Computed properties of NbMo3 (Fm-3m)

NbMo3 was modelled from Mo (Im-3m) by replacing 25% of the Mo by Nb in an ordered pattern.

The geometry is from PBEsol (VASP, 450 eV cutoff) under symmetry constraints. Values from the machine-learned potential PET-OMAD-S follow a separate relaxation.

Computing times, on virtual CPUs of a shared server
Method | k-points | One run
PBEsol (VASP) | 11×11×11 | 35 s on 1 CPU
PET-OMAD-S | n/a | under 1 s on 1 CPU
One run is the wall time to compute the 4-atom cell from scratch, at fixed geometry with those k-points, plus any analysis of its bands, orbitals and charges, which differs between methods.

The thermal expansion is from quasi-harmonic theory to first order, for the perfect crystal. Against 85 measured crystals, PBEsol's mean coefficient was typically 8% off in insulators and 12% in metals, mostly too low, and one time in ten a quarter off or more. The phonons were computed in supercells, with k-meshes of their own and a smearing of 0.3 eV. The learned potential's expansion is only a rough guide: typically 10% off PBEsol's, and at times a third or more. A metal's electrons add a small part, which the learned potential leaves out. The heat capacity is that of harmonic phonons and any free electrons at the static lattice, with the work of expansion. Against 97 measured crystals, PBEsol's heat capacity was typically 1.5% off, and one time in ten 5% or more.

{"space_group": "Fm-3m (No. 225)", "abc_angstrom": [6.323, 6.323, 6.323], "angles": [90, 90, 90], "sites": [["Nb", "4a", 0, 0, 0], ["Mo", "4b", 0, 0, 0.5], ["Mo", "8c", 0.25, 0.25, 0.25]]}

Formation energy (eV/atom): PBEsol gives −0.091, PET-OMAD-S gives −0.078
Volume per atom (Å³): PBEsol gives 15.80, PET-OMAD-S gives 15.78
Mean linear thermal expansion coefficient at 300 K (10⁻⁶/K): PBEsol gives 4.97, PET-OMAD-S gives 5.28
Heat capacity at constant pressure at 300 K (J/(K·mol of atoms)): PBEsol gives 23.6, PET-OMAD-S gives 23.4

It has no band gap in PBEsol, and the states at the Fermi level are mainly Mo d.

At 0 K, PBEsol finds no imaginary vibration at the zone centre. Its PBEsol energy of mixing from Mo and Nb in the Im-3m structure is −87 meV/atom.